Relaxed structures: V4AuSnC2

In V4AuSnC2, every V atom was replaced by Ti or W. Each began in the structure of V4AuSnC2, and the atoms and the lattice relaxed within its symmetry.

V4AuSnC2 (P-6m2), relaxed in PBEsol (our DFT code):
{"group": "P-6m2", "cell": {"a": 2.989, "c": 13.012}, "sites": [["Au", "1e", "2/3", "1/3", 0], ["C", "2h", "1/3", "2/3", 0.2466], ["Sn", "1b", 0, 0, 0.5], ["V", "2g", 0, 0, 0.1679], ["V", "2i", "2/3", "1/3", 0.3273]]}

V4AuSnC2 (P-6m2), relaxed in rVV10 (VASP):
{"group": "P-6m2", "cell": {"a": 3.062, "c": 13.178}, "sites": [["Au", "1e", "2/3", "1/3", 0], ["C", "2h", "1/3", "2/3", 0.2465], ["Sn", "1b", 0, 0, 0.5], ["V", "2g", 0, 0, 0.1689], ["V", "2i", "2/3", "1/3", 0.3266]]}

V4AuSnC2 (P-6m2), relaxed in MS-B86bl (VASP):
{"group": "P-6m2", "cell": {"a": 3.018, "c": 13.024}, "sites": [["Au", "1e", "2/3", "1/3", 0], ["C", "2h", "1/3", "2/3", 0.246], ["Sn", "1b", 0, 0, 0.5], ["V", "2g", 0, 0, 0.1665], ["V", "2i", "2/3", "1/3", 0.3278]]}

V4AuSnC2 (P-6m2), relaxed in r2SCAN+SOC (our DFT code):
{"group": "P-6m2", "cell": {"a": 3.015, "c": 13.037}, "sites": [["Au", "1e", "2/3", "1/3", 0], ["C", "2h", "1/3", "2/3", 0.2461], ["Sn", "1b", 0, 0, 0.5], ["V", "2g", 0, 0, 0.1678], ["V", "2i", "2/3", "1/3", 0.3269]]}

V4AuSnC2 (P-6m2), relaxed in HSE06 (our DFT code):
{"group": "P-6m2", "cell": {"a": 2.992, "c": 13.016}, "sites": [["Au", "1e", "2/3", "1/3", 0], ["C", "2h", "1/3", "2/3", 0.2475], ["Sn", "1b", 0, 0, 0.5], ["V", "2g", 0, 0, 0.1709], ["V", "2i", "2/3", "1/3", 0.3282]]}

Ti4AuSnC2 (P-6m2), relaxed in PBEsol (our DFT code):
{"group": "P-6m2", "cell": {"a": 3.086, "c": 13.603}, "sites": [["Au", "1e", "2/3", "1/3", 0], ["C", "2h", "1/3", "2/3", 0.2463], ["Sn", "1b", 0, 0, 0.5], ["Ti", "2g", 0, 0, 0.1628], ["Ti", "2i", "2/3", "1/3", 0.3293]]}

Ti4AuSnC2 (P-6m2), relaxed in rVV10 (VASP):
{"group": "P-6m2", "cell": {"a": 3.147, "c": 13.804}, "sites": [["Au", "1e", "2/3", "1/3", 0], ["C", "2h", "1/3", "2/3", 0.2465], ["Sn", "1b", 0, 0, 0.5], ["Ti", "2g", 0, 0, 0.1636], ["Ti", "2i", "2/3", "1/3", 0.3291]]}

Ti4AuSnC2 (P-6m2), relaxed in MS-B86bl (VASP):
{"group": "P-6m2", "cell": {"a": 3.117, "c": 13.664}, "sites": [["Au", "1e", "2/3", "1/3", 0], ["C", "2h", "1/3", "2/3", 0.2452], ["Sn", "1b", 0, 0, 0.5], ["Ti", "2g", 0, 0, 0.1603], ["Ti", "2i", "2/3", "1/3", 0.3289]]}

Ti4AuSnC2 (P-6m2), relaxed in r2SCAN+SOC (our DFT code):
{"group": "P-6m2", "cell": {"a": 3.114, "c": 13.643}, "sites": [["Au", "1e", "2/3", "1/3", 0], ["C", "2h", "1/3", "2/3", 0.2457], ["Sn", "1b", 0, 0, 0.5], ["Ti", "2g", 0, 0, 0.1616], ["Ti", "2i", "2/3", "1/3", 0.3288]]}

Ti4AuSnC2 (P-6m2), relaxed in HSE06 (our DFT code):
{"group": "P-6m2", "cell": {"a": 3.091, "c": 13.708}, "sites": [["Au", "1e", "2/3", "1/3", 0], ["C", "2h", "1/3", "2/3", 0.2472], ["Sn", "1b", 0, 0, 0.5], ["Ti", "2g", 0, 0, 0.1644], ["Ti", "2i", "2/3", "1/3", 0.3297]]}

W4AuSnC2 (P-6m2), unstable to distortion according to a learned potential, relaxed in PBEsol (our DFT code):
{"group": "P-6m2", "cell": {"a": 3.121, "c": 13.424}, "sites": [["Au", "1e", "2/3", "1/3", 0], ["C", "2h", "1/3", "2/3", 0.2466], ["Sn", "1b", 0, 0, 0.5], ["W", "2g", 0, 0, 0.1646], ["W", "2i", "2/3", "1/3", 0.3286]]}

W4AuSnC2 (P-6m2), unstable to distortion according to a learned potential, relaxed in rVV10 (VASP):
{"group": "P-6m2", "cell": {"a": 3.18, "c": 13.668}, "sites": [["Au", "1e", "2/3", "1/3", 0], ["C", "2h", "1/3", "2/3", 0.2467], ["Sn", "1b", 0, 0, 0.5], ["W", "2g", 0, 0, 0.1656], ["W", "2i", "2/3", "1/3", 0.328]]}

W4AuSnC2 (P-6m2), unstable to distortion according to a learned potential, relaxed in r2SCAN+SOC (our DFT code):
{"group": "P-6m2", "cell": {"a": 3.145, "c": 13.411}, "sites": [["Au", "1e", "2/3", "1/3", 0], ["C", "2h", "1/3", "2/3", 0.246], ["Sn", "1b", 0, 0, 0.5], ["W", "2g", 0, 0, 0.1645], ["W", "2i", "2/3", "1/3", 0.3274]]}

W4AuSnC2 (P-6m2), unstable to distortion according to a learned potential, relaxed in HSE06 (our DFT code):
{"group": "P-6m2", "cell": {"a": 3.126, "c": 13.461}, "sites": [["Au", "1e", "2/3", "1/3", 0], ["C", "2h", "1/3", "2/3", 0.2469], ["Sn", "1b", 0, 0, 0.5], ["W", "2g", 0, 0, 0.166], ["W", "2i", "2/3", "1/3", 0.3284]]}

Ti4AuSnC2 (P-6m2), held on the lattice of V4AuSnC2, relaxed in r2SCAN (our DFT code):
{"group": "P-6m2", "cell": {"a": 3.018, "c": 13.042}, "sites": [["Au", "1e", "2/3", "1/3", 0], ["C", "2h", "1/3", "2/3", 0.2466], ["Sn", "1b", 0, 0, 0.5], ["Ti", "2g", 0, 0, 0.1605], ["Ti", "2i", "2/3", "1/3", 0.3323]]}

Ti4AuSnC2 (P-6m2), held on the lattice of V4AuSnC2, relaxed in PBEsol (our DFT code):
{"group": "P-6m2", "cell": {"a": 2.989, "c": 13.011}, "sites": [["Au", "1e", "2/3", "1/3", 0], ["C", "2h", "1/3", "2/3", 0.2469], ["Sn", "1b", 0, 0, 0.5], ["Ti", "2g", 0, 0, 0.1608], ["Ti", "2i", "2/3", "1/3", 0.3325]]}

Ti4AuSnC2 (P-6m2), held on the lattice of V4AuSnC2, relaxed in rVV10 (VASP):
{"group": "P-6m2", "cell": {"a": 3.062, "c": 13.175}, "sites": [["Au", "1e", "2/3", "1/3", 0], ["C", "2h", "1/3", "2/3", 0.2469], ["Sn", "1b", 0, 0, 0.5], ["Ti", "2g", 0, 0, 0.1614], ["Ti", "2i", "2/3", "1/3", 0.3321]]}

Ti4AuSnC2 (P-6m2), held on the lattice of V4AuSnC2, relaxed in r2SCAN+SOC (our DFT code):
{"group": "P-6m2", "cell": {"a": 3.015, "c": 13.036}, "sites": [["Au", "1e", "2/3", "1/3", 0], ["C", "2h", "1/3", "2/3", 0.2463], ["Sn", "1b", 0, 0, 0.5], ["Ti", "2g", 0, 0, 0.1599], ["Ti", "2i", "2/3", "1/3", 0.3321]]}

Ti4AuSnC2 (P-6m2), held on the lattice of V4AuSnC2, relaxed in HSE06 (our DFT code):
{"group": "P-6m2", "cell": {"a": 2.992, "c": 13.017}, "sites": [["Au", "1e", "2/3", "1/3", 0], ["C", "2h", "1/3", "2/3", 0.2475], ["Sn", "1b", 0, 0, 0.5], ["Ti", "2g", 0, 0, 0.162], ["Ti", "2i", "2/3", "1/3", 0.3329]]}
